Relaxed structures: GaAs

In strained GaAs, one Ga atom in 16 was replaced by Si, Ge or Sn. All runs used one cell of 32 atoms, in which the atoms and the lattice normal to the strained plane relaxed.

GaAs (Cmc21), under +1% of biaxial strain in the (10-10) plane, relaxed in PBEsol:
{"group": "Cmc2_1", "cell": {"a": 4.028, "b": 6.869, "c": 6.64}, "sites": [["As", "4a", 0, 0.3314, 0.1265], ["Ga", "4a", 0, 0.3337, 0.4995]]}

Si substituting for Ga in GaAs (Cmc21), under +1% of biaxial strain in the (10-10) plane, 1 in 16, relaxed in PBEsol:
32
Lattice="0 6.6479 -6.8708 0 6.6326 6.8564 8.056 6.6402 -0.0072" pbc="T T T"
As 6.042 10.83 -5.718
Ga 4.048 9.96 -4.603
As 8.053 14.149 -4.585
As 0.01 4.151 -2.291
Ga 0.021 6.622 -2.286
Ga 4.061 6.626 -2.29
As 4.018 10.792 -2.298
Ga 4.007 13.262 -2.293
As 8.051 17.433 -2.276
As 2.035 7.477 -1.184
Ga 2.016 9.948 -1.157
Ga 6.042 9.992 -1.173
Ga 2.012 3.308 -1.15
As 6.042 7.513 -1.145
As 6.042 14.091 -1.123
Ga 6.042 16.593 -1.14
As 2.027 4.147 1.15
Ga 2.036 6.623 1.115
Ga 6.042 6.658 1.149
As 2.001 10.787 1.143
As 6.042 10.859 1.148
Ga 1.992 13.263 1.108
Si 6.042 13.28 1.127
As 4.064 14.088 2.227
As 8.02 14.088 2.227
Ga 0.018 3.343 2.296
As 4.031 7.502 2.286
Ga 4.01 9.983 2.289
Ga 8.036 16.593 2.253
As 4.033 10.786 4.594
Ga 8.023 13.258 4.566
As 1.993 7.469 5.68

Ge substituting for Ga in GaAs (Cmc21), under +1% of biaxial strain in the (10-10) plane, 1 in 16, relaxed in PBEsol:
32
Lattice="0 6.6408 -6.9005 0 6.6396 6.8993 8.056 6.6402 -0.0006" pbc="T T T"
As 6.042 10.802 -5.739
As 0.002 7.481 -4.612
Ga 4.028 9.975 -4.598
As 0.005 4.157 -2.286
Ga 0.018 6.629 -2.309
Ga 4.036 6.629 -2.285
As 0.002 10.799 -2.285
As 4.023 10.797 -2.287
Ga 4.01 13.269 -2.31
As 2.016 7.481 -1.168
As 6.042 7.485 -1.157
Ga 6.042 9.962 -1.166
As 6.042 14.13 -1.204
Ga 2.015 3.316 -1.148
Ga 2.013 9.956 -1.148
Ga 6.042 16.615 -1.149
Ga 2.026 6.628 1.13
Ga 2.002 13.268 1.13
Ge 6.042 13.288 1.144
As 2.014 4.154 1.158
Ga 6.042 6.644 1.151
As 2.014 10.794 1.157
As 6.042 10.765 1.164
Ga 0.016 3.316 2.314
As 0.031 7.489 2.307
As 4.026 7.481 2.288
Ga 0 9.974 2.302
Ga 4.012 9.956 2.313
As 3.997 14.129 2.307
As 4.026 10.798 4.615
Ga 8.048 13.269 4.614
As 2.012 7.48 5.731

Sn substituting for Ga in GaAs (Cmc21), under +1% of biaxial strain in the (10-10) plane, 1 in 16, relaxed in PBEsol:
32
Lattice="0 6.6448 -6.9526 0 6.6356 6.944 8.056 6.6402 -0.0043" pbc="T T T"
As 6.042 10.793 -5.793
As 0.004 7.461 -4.657
Ga 4.013 10.017 -4.629
Ga 0.034 6.629 -2.352
Ga 3.994 13.269 -2.356
As 0.004 4.162 -2.298
Ga 4.01 6.631 -2.277
As 0.012 10.803 -2.321
As 4.024 10.802 -2.302
As 6.042 14.18 -1.338
Ga 2.016 3.32 -1.158
As 1.999 7.486 -1.158
As 6.042 7.46 -1.171
Ga 6.042 9.93 -1.199
Ga 2.012 9.96 -1.162
Ga 6.042 16.651 -1.186
Ga 2.032 6.627 1.135
As 2.025 10.8 1.149
Ga 1.996 13.267 1.131
Sn 6.042 13.29 1.143
As 2.003 4.16 1.153
Ga 6.042 6.635 1.151
As 6.042 10.64 1.162
Ga 0.034 3.285 2.334
As 4.024 7.457 2.292
Ga 3.994 9.925 2.329
Ga 0.015 10.013 2.319
As 0.129 7.539 2.392
As 3.899 14.179 2.388
As 4.016 10.799 4.628
Ga 0.018 6.626 4.671
As 2.029 7.481 5.79
